Relaxed structures: HfZrTa2S8

Superlattices of HfZrTa2S8 and HfZrNb2S8 were built with (001) interfaces. Each has n planes of Ta and then n of Nb, and n was varied. Indices refer to the conventional cell of the ordered crystal (P2/m). Each stands free: its atoms and lattice relaxed, so the two kinds of layer share one in-plane lattice. The two pure crystals are given unstrained, in the same structure.

HfZrNb2S8 (P2/m), relaxed in PBE+D3(BJ) (VASP):
{"group": "P2/m", "cell": {"a": 6.008, "b": 3.446, "c": 11.428, "beta": 90.14}, "sites": [["Hf", "1e", 0.5, 0.5, 0], ["Nb", "1a", 0, 0, 0], ["Nb", "1c", 0, 0, 0.5], ["S", "2m", 0.3237, 0, 0.6339], ["S", "2m", 0.3269, 0, 0.1323], ["S", "2n", 0.1582, 0.5, 0.3678], ["S", "2n", 0.161, 0.5, 0.8685], ["Zr", "1h", 0.5, 0.5, 0.5]]}
